Crystal record: K2PtH2 (I4/mmm)

K2PtH2 was derived from Rb2PtH2 (I4/mmm) by replacing Rb by K.

We optimised the atoms and lattice with plane-wave HSE06 in VASP, keeping the symmetry. We then ran RPA@r2SCAN (VASP) on the result. For comparison we relaxed it with r2SCAN (VASP) and the machine-learned potential SevenNet-0.

Computing times, on virtual CPUs of a shared Intel Xeon server
Method | k-points | One run
HSE06 (VASP) | 3×3×3 | not given
r2SCAN (VASP) | 6×6×6 | not given
SCAN (GPAW) | 6×6×6 | 86 s on 2 CPUs
RS-DDH (VASP) | 4×4×4 | not given
RPA@r2SCAN (VASP) | n/a | not given
HSE06+BSE (VASP) | 6×6×6 | not given
SevenNet-0 | n/a | under 1 s on 1 CPU
One run is the wall time to compute the 5-atom cell from scratch, at fixed geometry with those k-points, plus any analysis of its bands, orbitals and charges, which differs between methods. One run of RS-DDH (VASP) leaves out the run for its permittivity. Semilocal runs correct the energies, forces and stresses of HSE06 (VASP) for a coarse k-mesh, and a single run's time leaves them out. The time of a method with +BSE in its name includes its semilocal bands and screening, but not the run whose gap it borrows. The RPA's time for a cell covers about twenty starts of its program, on the primitive cell and several k-meshes, which count as one run.

Spin-orbit coupling is left out of the properties listed below, though the crystal holds Pt. The RPA's numerical error is about 5 meV per atom in a crystal with a clear gap and 15 in one without, or at times three times that, so it doesn't resolve smaller differences. The HSE06 k-mesh is coarse, which can put its gap about 0.05 eV off.

Band gap (eV): HSE06 gives 2.95, r2SCAN gives 2.23
Formation energy (eV/atom): HSE06 gives −0.392, r2SCAN gives −0.395, RPA@r2SCAN gives −0.351, SevenNet-0 gives −0.340
Volume per atom (Å³): HSE06 gives 24.48, r2SCAN gives 23.56, SevenNet-0 gives 24.71
Bulk modulus (GPa): SevenNet-0 gives 17
Harmonic-mean electron mass (m_e): r2SCAN gives 0.724
Shear modulus (GPa): SevenNet-0 gives 7

LDA in the program GPAW disagrees on the volume per atom, giving 21.32 Å³. The hybrid RS-DDH in the program VASP disagrees on the band gap, giving 3.84 eV. Excitons were added by the Bethe-Salpeter equation (HSE06+BSE, in VASP), on r2SCAN bands moved rigidly to the gap of HSE06. In tests, such excitons' binding energies lay 10 to 90% above those of published calculations. The ions are held still. In a polar crystal their screening weakens the real binding, at times severalfold if it is well under 1 eV. HSE06's gap is often 1 to 3 eV too narrow in a wide-gap crystal, and about 1 eV in a thin film, which puts the excitons too low by as much, and an index up to 15% too high. In HSE06+BSE, the lowest direct exciton's binding energy is 1.46 eV and the lowest bright exciton's energy is 1.69 eV. The binding energy counts from the smallest direct gap, and that exciton is dark or weak.

At 0 K, HSE06 finds no imaginary vibration at the zone centre.

The crystal is tetragonal (I4/mmm). Its primitive cell in POSCAR format:
K2PtH2
1.0
-2.7538 2.7538 4.0349
2.7538 -2.7538 4.0349
2.7538 2.7538 -4.0349
H K Pt
2 2 1
Direct
0.2057 0.2057 0
0.7943 0.7943 0
0.75 0.25 0.5
0.25 0.75 0.5
0 0 0

K has 4 H at 2.78 Å.